Orthorhombic Na2CaCrF7 from first principles

The starting structure is that of Na2MgAlF7 (Ima2), with Al replaced by Cr, and Mg replaced by Ca.

VASP relaxed the atoms and the lattice in PBE+U, with PBE PAW potentials (F, Na_pv, Ca_pv, Cr_pv), a 520 eV cutoff, Gaussian smearing of 0.05 eV, U = 3.7 eV on Cr d and 4×4×4 k-points along the computed cell's own vectors. r2SCAN was run once at that geometry, with no U, from the same starting spins. Its potential for Cr has the 3p shell in the core. The spins are collinear and spin–orbit coupling is left out, so no moment has an orbital part. An atom's moment is the part within a sphere round it, so the atoms' moments needn't add up to the cell's. In a test, such moments on V to Ni lay typically 0.2 to 0.4 μB from measured ordered moments. In a test, a search of spin orders like the one below ended with antiparallel spins for three in four known antiferromagnets, and with parallel ones for seven in eight ferromagnets.

Computing times, on virtual CPUs of a shared server
Method | k-points | Work | Runs | Total CPU time
PBE+U (VASP) | 4×4×4 | 1 cell of 22 atoms, relaxed | 3 | 2.3 h
r2SCAN (VASP) | 4×4×4 | 1 cell of 22 atoms, fixed geometry | 1 | 1.9 h
A total includes any relaxation, mostly from another method's geometry, and further runs for band edges, spin states, other properties or references, whose cells and meshes can differ.

The PBE+U formation energy is against the pure elements, each relaxed by the same method but with no U on Cr. It includes the fitted corrections of Wang et al. (2021) that the Materials Project uses: −0.462 eV for each F and −1.999 eV for each Cr. In a test on known compounds, such values lay typically 0.05 eV per atom from measured enthalpies, and over 0.18 in one case of ten. It doesn't show whether the crystal is stable against other compounds.

The crystal is orthorhombic (Ima2). Its 22-atom cell in JSON:
{"lattice_angstrom": [[-5.5792, 3.8244, 3.9418], [5.5792, -3.8244, 3.9418], [5.5792, 3.8244, -3.9418]], "species": ["F", "F", "F", "F", "F", "F", "F", "F", "F", "F", "F", "F", "F", "F", "Na", "Na", "Na", "Na", "Ca", "Ca", "Cr", "Cr"], "fractional": [[0.5266, 0.9587, 0.3343], [0.6244, 0.1923, 0.6657], [0.6244, 0.4587, 0.9321], [0.5266, 0.6923, 0.0679], [0.1645, 0.6036, 0.3369], [0.2667, 0.8276, 0.6631], [0.2667, 0.1036, 0.9391], [0.1645, 0.3276, 0.0609], [0.9946, 0.6427, 0.852], [0.7907, 0.1426, 0.148], [0.6309, 0.46, 0.3043], [0.1557, 0.3266, 0.6957], [0.1557, 0.96, 0.3291], [0.6309, 0.8266, 0.6709], [0.9327, 0.0047, 0.428], [0.5767, 0.5047, 0.572], [0.9646, 0.9646, 0.0], [0.9646, 0.4646, 0.5], [0.8987, 0.3948, 0.0039], [0.3909, 0.8948, 0.9961], [0.3992, 0.3992, 0.0], [0.3992, 0.8992, 0.5]]}

Spin moments in μB, in the same order of atoms:
PBE+U: 0.00 0.00 0.00 0.00 0.00 0.00 0.00 0.00 0.00 0.00 0.00 0.00 0.00 0.00 0.00 0.00 0.00 0.00 0.00 0.00 2.91 2.91
r2SCAN: 0.01 0.01 0.01 0.01 0.01 0.01 0.01 0.01 0.00 0.00 0.01 0.01 0.01 0.01 0.00 0.00 0.00 0.00 0.00 0.00 2.87 2.87

Net spin moment of the 22-atom cell: PBE+U gives 6.00 μB, r2SCAN gives 6.00 μB
Formation energy: PBE+U gives −3.357 eV/atom
Volume: PBE+U gives 15.29 Å³ per atom

In PBE+U the state given has parallel spins, and a gap at the computed k-points. Its spins started with sizes of 4 μB on Cr. The crystal was first relaxed from a start with parallel spins, and one other pattern of signs was then tried at that geometry. The first state is the one given. The other had antiparallel spins that cancel, and lay within 1 meV per atom of Cr of it, above or below. So small a difference leaves the true order open. The relaxation kept the symmetry of the atoms and their starting spins. Any distortions of under 0.02 Å were then averaged out.